Crystal record: Cu2Ge2Se2TeS (Pm)

This crystal was modelled from SnGeSeTe (Pm; itself made from GeSe by substitution) by replacing 50% of the Te by S in an ordered pattern, then replacing Sn by Cu.

We optimised the atoms and lattice with plane-wave rVV10 in the DFT code, keeping the symmetry.

Computing times, on virtual CPUs of a shared Intel Xeon (Granite Rapids) server
Method | k-points | One run
rVV10 | 8×9×3 | 2.4 min on 2 CPUs
One run is the wall time to compute the 8-atom cell from scratch, at fixed geometry with those k-points, plus any analysis of its bands, orbitals and charges, which differs between methods.

An atom moved by 1.1 Å as the cell relaxed, so its bonds may not be those that it was built with. A machine-learned potential finds that this structure, once disturbed, distorts and gains at least 25 meV per atom. The density of states is a broadened average over interpolated bands, and can be 20% or more from the value at the Fermi level itself. The formation energy's elemental references include the S8 molecule. The geometry comes from the rVV10 functional, which tends to make lattice constants too large, by up to about 3%.

Method | Formation energy (eV/atom) | Volume per atom (Å³) | Density of states at E_F (states/eV per atom)
rVV10 | −0.129 | 21.07 | 0.46

It has no band gap in rVV10.

{"space_group": "Pm (No. 6)", "abc_angstrom": [3.945, 3.835, 11.141], "angles": [90, 91.15, 90], "sites": [["Ge", "1a", 0.273, 0, 0.1108], ["Ge", "1b", 0.8025, 0.5, 0.376], ["Se", "1b", 0.7379, 0.5, 0.1192], ["Se", "1a", 0.2451, 0, 0.8796], ["Cu", "1b", 0.7632, 0.5, 0.8849], ["Cu", "1a", 0.2344, 0, 0.6007], ["S", "1a", 0.2136, 0, 0.3859], ["Te", "1b", 0.7303, 0.5, 0.6429]]}